Relaxed structures: In2TeSe

Biaxial strain was applied to In2TeSe in the (001) plane. Positive strain is tensile. Indices refer to the conventional cell of the ordered crystal (Cm). On the hexagonal axes of the simpler crystal in which Se and Te aren't told apart, (001) is of the type {0001}. The atoms and the rest of the lattice relaxed, so that the only stress is the imposed one.

In2TeSe (Cm), -1.2% biaxial strain in the (001) plane, relaxed in PBE+D3(BJ) (VASP):
{"group": "Cm", "cell": {"a": 21.418, "b": 4.135, "c": 8.937, "beta": 104.72}, "sites": [["In", "2a", 0.0001, 0, 0.9844], ["In", "2a", 0.134, 0.5, 0.673], ["In", "2a", 0.1638, 0.5, 0.9954], ["In", "2a", 0.2963, 0, 0.6683], ["In", "2a", 0.3301, 0, 0.9914], ["In", "2a", 0.4616, 0.5, 0.6623], ["Se", "2a", 0.1241, 0, 0.1365], ["Se", "2a", 0.2273, 0.5, 0.5231], ["Se", "2a", 0.3904, 0, 0.522], ["Te", "2a", 0.059, 0, 0.4979], ["Te", "2a", 0.2938, 0.5, 0.1688], ["Te", "2a", 0.4619, 0, 0.1575]]}

In2TeSe (Cm), -2.4% biaxial strain in the (001) plane, relaxed in PBE+D3(BJ) (VASP):
{"group": "Cm", "cell": {"a": 21.158, "b": 4.084, "c": 9.002, "beta": 104.38}, "sites": [["In", "2a", 0.0005, 0, 0.0175], ["In", "2a", 0.038, 0, 0.3365], ["In", "2a", 0.1701, 0.5, 0.0097], ["In", "2a", 0.2034, 0.5, 0.3295], ["In", "2a", 0.3363, 0, 0.0063], ["In", "2a", 0.366, 0, 0.3255], ["Se", "2a", 0.1095, 0.5, 0.4782], ["Se", "2a", 0.2724, 0, 0.4767], ["Se", "2a", 0.3761, 0.5, 0.8638], ["Te", "2a", 0.0381, 0.5, 0.842], ["Te", "2a", 0.2064, 0, 0.8307], ["Te", "2a", 0.4408, 0.5, 0.5029]]}

In2TeSe (Cm), -3.6% biaxial strain in the (001) plane, relaxed in PBE+D3(BJ) (VASP):
{"group": "Cm", "cell": {"a": 20.898, "b": 4.034, "c": 9.065, "beta": 104.04}, "sites": [["In", "2a", 0.001, 0, 0.0195], ["In", "2a", 0.0376, 0, 0.3355], ["In", "2a", 0.1703, 0.5, 0.0106], ["In", "2a", 0.2031, 0.5, 0.3275], ["In", "2a", 0.3363, 0, 0.0078], ["In", "2a", 0.366, 0, 0.3239], ["Se", "2a", 0.1096, 0.5, 0.4787], ["Se", "2a", 0.2722, 0, 0.4765], ["Se", "2a", 0.3764, 0.5, 0.864], ["Te", "2a", 0.038, 0.5, 0.8417], ["Te", "2a", 0.2065, 0, 0.83], ["Te", "2a", 0.4406, 0.5, 0.5037]]}

In2TeSe (Cm), -3.6% biaxial strain in the (001) plane, other dimensions held, relaxed in PBE+D3(BJ) (VASP):
{"group": "Cm", "cell": {"a": 20.898, "b": 4.034, "c": 8.85, "beta": 104.56}, "sites": [["In", "2a", 0.0003, 0, 0.9847], ["In", "2a", 0.134, 0.5, 0.6756], ["In", "2a", 0.1645, 0.5, 0.9983], ["In", "2a", 0.2954, 0, 0.6651], ["In", "2a", 0.3295, 0, 0.9885], ["In", "2a", 0.4619, 0.5, 0.6624], ["Se", "2a", 0.1252, 0, 0.1455], ["Se", "2a", 0.2254, 0.5, 0.5143], ["Se", "2a", 0.3898, 0, 0.5153], ["Te", "2a", 0.0588, 0, 0.4927], ["Te", "2a", 0.2955, 0.5, 0.1754], ["Te", "2a", 0.462, 0, 0.1629]]}
